Relaxed structures: Pd3S

In Pd3S, every Pd atom was replaced by Ni, Cu or Pt. Each began in the structure of Pd3S, and the atoms and the lattice relaxed within its symmetry.

Pd3S (Cmcm), relaxed in PBEsol (our DFT code):
{"group": "Cmcm", "cell": {"a": 7.322, "b": 5.34, "c": 6.201}, "sites": [["Pd", "4a", 0, 0, 0], ["Pd", "8g", 0.1952, 0.344, 0.25], ["S", "4c", 0, 0.3138, 0.75]]}

Pd3S (Cmcm), relaxed in BEEF-vdW (VASP):
{"group": "Cmcm", "cell": {"a": 7.515, "b": 5.461, "c": 6.409}, "sites": [["Pd", "4a", 0, 0, 0], ["Pd", "8g", 0.195, 0.3496, 0.25], ["S", "4c", 0, 0.3081, 0.75]]}

Ni3S (Cmcm), relaxed in BEEF-vdW (VASP):
{"group": "Cmcm", "cell": {"a": 6.817, "b": 5.057, "c": 5.627}, "sites": [["Ni", "4a", 0, 0, 0], ["Ni", "8g", 0.1977, 0.3322, 0.25], ["S", "4c", 0, 0.3232, 0.75]]}

Cu3S (Cmcm), unstable to distortion according to a learned potential, relaxed in PBEsol (our DFT code):
{"group": "Cmcm", "cell": {"a": 6.911, "b": 5.477, "c": 5.376}, "sites": [["Cu", "4a", 0, 0, 0], ["Cu", "8g", 0.1907, 0.3203, 0.25], ["S", "4c", 0, 0.3281, 0.75]]}

Cu3S (Cmcm), unstable to distortion according to a learned potential, relaxed in BEEF-vdW (VASP) (doubtful: it relaxed to a cell whose proportions differ from the given one's by over 8%):
{"group": "Cmcm", "cell": {"a": 6.992, "b": 5.55, "c": 5.902}, "sites": [["Cu", "4a", 0, 0, 0], ["Cu", "8g", 0.1854, 0.3156, 0.25], ["S", "4c", 0, 0.3197, 0.75]]}

Cu3S (Cmcm), unstable to distortion according to a learned potential, relaxed in r2SCAN (our DFT code) (doubtful: it relaxed to a cell whose proportions differ from the given one's by over 8%):
{"group": "Cmcm", "cell": {"a": 6.839, "b": 5.395, "c": 5.847}, "sites": [["Cu", "4a", 0, 0, 0], ["Cu", "8g", 0.1855, 0.3146, 0.25], ["S", "4c", 0, 0.321, 0.75]]}

Cu3S (Cmcm), unstable to distortion according to a learned potential, relaxed in HSE06 (our DFT code) (doubtful: it relaxed to a cell whose proportions differ from the given one's by over 8%):
{"group": "Cmcm", "cell": {"a": 6.907, "b": 5.538, "c": 5.807}, "sites": [["Cu", "4a", 0, 0, 0], ["Cu", "8g", 0.1839, 0.321, 0.25], ["S", "4c", 0, 0.3134, 0.75]]}

Pt3S (Cmcm), unstable to distortion according to a learned potential, relaxed in BEEF-vdW (VASP):
{"group": "Cmcm", "cell": {"a": 7.595, "b": 5.247, "c": 6.776}, "sites": [["Pt", "4a", 0, 0, 0], ["Pt", "8g", 0.1878, 0.3444, 0.25], ["S", "4c", 0, 0.303, 0.75]]}

Pt3S (Cmcm), unstable to distortion according to a learned potential, relaxed in r2SCAN (our DFT code):
{"group": "Cmcm", "cell": {"a": 7.46, "b": 5.159, "c": 6.774}, "sites": [["Pt", "4a", 0, 0, 0], ["Pt", "8g", 0.1873, 0.3396, 0.25], ["S", "4c", 0, 0.3031, 0.75]]}

Pt3S (Cmcm), unstable to distortion according to a learned potential, relaxed in HSE06 (our DFT code):
{"group": "Cmcm", "cell": {"a": 7.403, "b": 5.178, "c": 6.712}, "sites": [["Pt", "4a", 0, 0, 0], ["Pt", "8g", 0.1883, 0.346, 0.25], ["S", "4c", 0, 0.3007, 0.75]]}

Ni3S (Cmcm), held on the lattice of Pd3S, relaxed in PBEsol (our DFT code):
{"group": "Cmcm", "cell": {"a": 7.322, "b": 5.34, "c": 6.201}, "sites": [["Ni", "4a", 0, 0, 0], ["Ni", "8g", 0.2134, 0.3751, 0.25], ["S", "4c", 0, 0.292, 0.75]]}

Ni3S (Cmcm), held on the lattice of Pd3S, relaxed in BEEF-vdW (VASP):
{"group": "Cmcm", "cell": {"a": 7.516, "b": 5.461, "c": 6.41}, "sites": [["Ni", "4a", 0, 0, 0], ["Ni", "8g", 0.2294, 0.4432, 0.25], ["S", "4c", 0, 0.2776, 0.75]]}

Ni3S (Cmcm), held on the lattice of Pd3S, relaxed in r2SCAN (our DFT code):
{"group": "Cmcm", "cell": {"a": 7.358, "b": 5.352, "c": 6.41}, "sites": [["Ni", "4a", 0, 0, 0], ["Ni", "8g", 0.2328, 0.4474, 0.25], ["S", "4c", 0, 0.2754, 0.75]]}

Ni3S (Cmcm), held on the lattice of Pd3S, relaxed in HSE06 (our DFT code):
{"group": "Cmcm", "cell": {"a": 7.356, "b": 5.334, "c": 6.386}, "sites": [["Ni", "4a", 0, 0, 0], ["Ni", "8g", 0.2093, 0.415, 0.25], ["S", "4c", 0, 0.2797, 0.75]]}
